Relaxed structures: Hf3Zr2C2N3

Films of Hf3Zr2C2N3 with (110) faces were cut to different thicknesses. Each has the bulk's composition, and bare surfaces. The in-plane lattice was held at the bulk's, and all atoms relaxed.

Hf3Zr2C2N3 (I4mm), relaxed in PBEsol:
{"group": "I4mm", "cell": {"a": 3.228, "c": 22.84}, "sites": [["C", "2a", 0, 0, 0.0996], ["C", "2a", 0, 0, 0.3013], ["Hf", "2a", 0, 0, 0.3996], ["Hf", "2a", 0, 0, 0.6], ["Hf", "2a", 0, 0, 0.8], ["N", "2a", 0, 0, 0.4995], ["N", "2a", 0, 0, 0.7001], ["N", "2a", 0, 0, 0.8996], ["Zr", "2a", 0, 0, 0.0002], ["Zr", "2a", 0, 0, 0.2001]]}

The (110) surface of Hf3Zr2C2N3 (I4mm), 4.6 Å film, relaxed in r2SCAN:
20
Lattice="11.7251 0.0002 0 -0.901 4.5071 0 0 0 15.283" pbc="T T F"
N 0.015 0.003 6.524
C 4.465 0.893 6.45
C 9.038 1.807 6.451
N 6.311 3.605 6.49
Hf 2.282 0.456 6.574
Zr 6.765 1.352 6.558
Zr 11.24 2.247 6.56
N 1.818 2.707 6.585
Hf 4.089 3.161 6.579
Hf 8.548 4.052 6.579
N 2.269 0.454 8.698
Hf 4.539 0.907 8.704
Hf 8.998 1.799 8.704
Hf 1.832 2.71 8.709
Zr 6.314 3.606 8.726
Zr 10.79 4.5 8.724
N 6.762 1.352 8.793
N -0.435 2.257 8.759
C 4.014 3.146 8.833
C 8.587 4.06 8.832

The (110) surface of Hf3Zr2C2N3 (I4mm), 4.6 Å film, relaxed in PBEsol:
20
Lattice="11.6461 0.0001 0 -0.895 4.4771 0 0 0 15.283" pbc="T T F"
N 0.009 0.002 6.503
C 4.443 0.888 6.456
C 8.973 1.794 6.461
N 1.807 2.689 6.547
N 6.27 3.581 6.493
Hf 2.259 0.452 6.594
Zr 6.718 1.343 6.571
Zr 11.177 2.234 6.579
Hf 4.049 3.137 6.585
Hf 8.498 4.027 6.584
N 2.254 0.451 8.736
Hf 4.497 0.899 8.698
Hf 8.946 1.788 8.699
Hf 1.812 2.69 8.689
Zr 6.27 3.581 8.712
Zr 10.729 4.473 8.704
N 6.717 1.343 8.79
N -0.439 2.24 8.78
C 3.995 3.127 8.827
C 8.526 4.032 8.822

The (110) surface of Hf3Zr2C2N3 (I4mm), 6.8 Å film, relaxed in r2SCAN:
30
Lattice="11.7251 0.0002 0 -0.901 4.5071 0 0 0 17.566" pbc="T T F"
C 4.461 0.892 6.433
C 9.04 1.807 6.434
N 0.02 0.004 6.452
N 1.821 2.708 6.511
N 6.31 3.605 6.468
Hf 2.274 0.455 6.636
Zr 6.764 1.352 6.586
Zr 11.253 2.249 6.605
Hf 4.061 3.155 6.582
Hf 8.563 4.055 6.58
N 2.273 0.454 8.783
Hf 4.52 0.904 8.783
N 6.766 1.352 8.783
Hf 9.021 1.803 8.783
N -0.445 2.255 8.783
Hf 1.812 2.706 8.783
C 4.042 3.152 8.783
Zr 6.315 3.606 8.783
C 8.565 4.056 8.783
Zr 10.812 4.505 8.783
Hf 2.274 0.455 10.93
Zr 6.764 1.352 10.98
Zr 11.253 2.249 10.961
Hf 4.061 3.155 10.984
Hf 8.563 4.055 10.986
N 0.02 0.004 11.114
C 4.461 0.892 11.134
C 9.04 1.807 11.132
N 1.821 2.708 11.055
N 6.31 3.605 11.098

The (110) surface of Hf3Zr2C2N3 (I4mm), 6.8 Å film, relaxed in PBEsol:
30
Lattice="11.6461 0.0001 0 -0.895 4.4771 0 0 0 17.566" pbc="T T F"
N 0.013 0.003 6.464
C 4.436 0.887 6.451
C 8.978 1.795 6.453
N 1.808 2.689 6.512
N 6.268 3.581 6.477
Hf 2.251 0.45 6.648
Zr 6.718 1.343 6.604
Zr 11.186 2.236 6.623
Hf 4.035 3.135 6.593
Hf 8.506 4.028 6.592
N 2.258 0.451 8.783
Hf 4.488 0.897 8.783
N 6.72 1.343 8.783
Hf 8.961 1.791 8.783
N -0.447 2.239 8.783
Hf 1.794 2.687 8.783
C 4.017 3.131 8.783
Zr 6.272 3.582 8.783
C 8.508 4.029 8.783
Zr 10.745 4.476 8.783
Hf 2.251 0.45 10.918
Zr 11.186 2.236 10.943
Zr 6.718 1.343 10.962
Hf 4.035 3.135 10.973
Hf 8.506 4.028 10.974
N 0.013 0.003 11.102
C 4.436 0.887 11.115
C 8.978 1.795 11.113
N 1.808 2.689 11.054
N 6.268 3.581 11.089

The (110) surface of Hf3Zr2C2N3 (I4mm), 9.1 Å film, relaxed in r2SCAN:
40
Lattice="11.7251 0.0002 0 -0.901 4.5071 0 0 0 19.849" pbc="T T F"
C 4.464 0.892 6.419
C 9.039 1.807 6.421
N 0.032 0.006 6.499
N 6.312 3.605 6.492
Hf 2.281 0.456 6.615
Zr 6.76 1.351 6.558
Zr 11.252 2.249 6.576
N 1.806 2.705 6.552
Hf 4.067 3.157 6.576
Hf 8.55 4.053 6.569
N 2.271 0.454 8.694
N 6.765 1.352 8.679
N -0.443 2.255 8.676
C 4.041 3.151 8.719
C 8.566 4.056 8.712
Hf 4.522 0.904 8.82
Hf 9.015 1.802 8.813
Hf 1.823 2.708 8.84
Zr 6.31 3.605 8.833
Zr 10.808 4.504 8.845
Hf 2.274 0.455 11.009
Zr 6.76 1.351 11.016
Zr 11.259 2.251 11.004
Hf 4.071 3.157 11.029
Hf 8.565 4.056 11.036
C 4.491 0.898 11.13
C 9.016 1.802 11.137
N 0.007 0.001 11.173
N 1.821 2.708 11.155
N 6.315 3.606 11.17
Hf 1.831 2.71 13.234
N 2.256 0.451 13.297
Hf 4.517 0.903 13.273
Hf 9.001 1.799 13.28
Zr 6.31 3.605 13.291
Zr 10.802 4.503 13.273
N 6.762 1.352 13.357
N -0.419 2.26 13.35
C 4.014 3.146 13.43
C 8.589 4.061 13.428

The (110) surface of Hf3Zr2C2N3 (I4mm), 9.1 Å film, relaxed in PBEsol:
40
Lattice="11.6461 0.0001 0 -0.895 4.4771 0 0 0 19.849" pbc="T T F"
C 4.44 0.888 6.446
C 8.977 1.794 6.448
N 0.024 0.005 6.516
N 6.27 3.581 6.505
Hf 2.258 0.451 6.641
Zr 6.715 1.342 6.587
Zr 11.184 2.236 6.607
N 1.795 2.687 6.561
Hf 4.04 3.136 6.595
Hf 8.495 4.026 6.589
N 2.254 0.451 8.72
N 6.72 1.343 8.704
N -0.442 2.24 8.704
C 4.017 3.131 8.735
C 8.508 4.029 8.729
Hf 4.493 0.898 8.82
Hf 8.953 1.79 8.815
Hf 1.808 2.689 8.843
Zr 6.268 3.581 8.836
Zr 10.737 4.474 8.846
Hf 2.255 0.451 11.006
Zr 6.716 1.343 11.013
Zr 11.184 2.236 11.003
Hf 4.045 3.137 11.029
Hf 8.506 4.028 11.034
N 0.006 0.001 11.145
C 4.464 0.892 11.114
C 8.956 1.79 11.12
N 1.806 2.689 11.129
N 6.272 3.582 11.145
Hf 1.81 2.69 13.208
Zr 10.737 4.474 13.242
N 2.242 0.448 13.288
Hf 4.487 0.897 13.254
N 6.717 1.343 13.344
Hf 8.943 1.788 13.26
N -0.424 2.243 13.333
Zr 6.267 3.581 13.262
C 3.992 3.126 13.403
C 8.529 4.033 13.401
